Relaxed structures: BP

Biaxial strain was applied to BP in the (11-20) plane. Positive strain is tensile. The atoms and the rest of the lattice relaxed, so that the only stress is the imposed one.

BP (P63mc), relaxed in PBE+rVV10L (VASP):
{"group": "P6_3mc", "cell": {"a": 3.193, "c": 5.296}, "sites": [["B", "2b", "1/3", "2/3", 0.0004], ["P", "2b", "1/3", "2/3", 0.3746]]}

BP (P63mc), relaxed in SCAN (GPAW):
{"group": "P6_3mc", "cell": {"a": 3.184, "c": 5.284}, "sites": [["B", "2b", "1/3", "2/3", 0.0005], ["P", "2b", "1/3", "2/3", 0.3745]]}

BP (P63mc), +0.8% biaxial strain in the (11-20) plane, relaxed in PBEsol (Quantum ESPRESSO):
{"group": "Cmc2_1", "cell": {"a": 3.174, "b": 5.551, "c": 5.317}, "sites": [["B", "4a", 0, 0.3337, 0.4994], ["P", "4a", 0, 0.3336, 0.1256]]}

BP (P63mc), +0.8% biaxial strain in the (11-20) plane, relaxed in PBE+rVV10L (VASP):
{"group": "Cmc2_1", "cell": {"a": 3.188, "b": 5.574, "c": 5.338}, "sites": [["B", "4a", 0, 0.3337, 0.4994], ["P", "4a", 0, 0.3336, 0.1256]]}

BP (P63mc), +0.8% biaxial strain in the (11-20) plane, relaxed in SCAN (GPAW):
{"group": "Cmc2_1", "cell": {"a": 3.18, "b": 5.56, "c": 5.326}, "sites": [["B", "4a", 0, 0.3336, 0.4994], ["P", "4a", 0, 0.3336, 0.1256]]}

BP (P63mc), +1.6% biaxial strain in the (11-20) plane, relaxed in PBEsol (Quantum ESPRESSO):
{"group": "Cmc2_1", "cell": {"a": 3.169, "b": 5.595, "c": 5.359}, "sites": [["B", "4a", 0, 0.334, 0.4993], ["P", "4a", 0, 0.3339, 0.1257]]}

BP (P63mc), +1.6% biaxial strain in the (11-20) plane, relaxed in PBE+rVV10L (VASP):
{"group": "Cmc2_1", "cell": {"a": 3.183, "b": 5.619, "c": 5.381}, "sites": [["B", "4a", 0, 0.3339, 0.4994], ["P", "4a", 0, 0.3339, 0.1257]]}

BP (P63mc), +1.6% biaxial strain in the (11-20) plane, relaxed in SCAN (GPAW):
{"group": "Cmc2_1", "cell": {"a": 3.176, "b": 5.604, "c": 5.368}, "sites": [["B", "4a", 0, 0.3337, 0.4994], ["P", "4a", 0, 0.334, 0.1256]]}

BP (P63mc), +2.4% biaxial strain in the (11-20) plane, relaxed in PBEsol (Quantum ESPRESSO):
{"group": "Cmc2_1", "cell": {"a": 3.165, "b": 5.639, "c": 5.401}, "sites": [["B", "4a", 0, 0.3342, 0.4992], ["P", "4a", 0, 0.3341, 0.1258]]}

BP (P63mc), +2.4% biaxial strain in the (11-20) plane, relaxed in PBE+rVV10L (VASP):
{"group": "Cmc2_1", "cell": {"a": 3.179, "b": 5.663, "c": 5.423}, "sites": [["B", "4a", 0, 0.3341, 0.4993], ["P", "4a", 0, 0.3341, 0.1257]]}

BP (P63mc), +2.4% biaxial strain in the (11-20) plane, relaxed in SCAN (GPAW):
{"group": "Cmc2_1", "cell": {"a": 3.172, "b": 5.648, "c": 5.411}, "sites": [["B", "4a", 0, 0.3338, 0.4994], ["P", "4a", 0, 0.3342, 0.1256]]}

BP (P63mc), +2.4% biaxial strain in the (11-20) plane, other dimensions held, relaxed in PBEsol (Quantum ESPRESSO):
{"group": "Cmc2_1", "cell": {"a": 3.18, "b": 5.639, "c": 5.401}, "sites": [["B", "4a", 0, 0.3341, 0.4993], ["P", "4a", 0, 0.334, 0.1257]]}

BP (P63mc), +2.4% biaxial strain in the (11-20) plane, other dimensions held, relaxed in PBE+rVV10L (VASP):
{"group": "Cmc2_1", "cell": {"a": 3.193, "b": 5.663, "c": 5.423}, "sites": [["B", "4a", 0, 0.334, 0.4994], ["P", "4a", 0, 0.334, 0.1256]]}

BP (P63mc), +2.4% biaxial strain in the (11-20) plane, other dimensions held, relaxed in SCAN (GPAW):
{"group": "Cmc2_1", "cell": {"a": 3.184, "b": 5.648, "c": 5.411}, "sites": [["B", "4a", 0, 0.3337, 0.4994], ["P", "4a", 0, 0.3341, 0.1256]]}
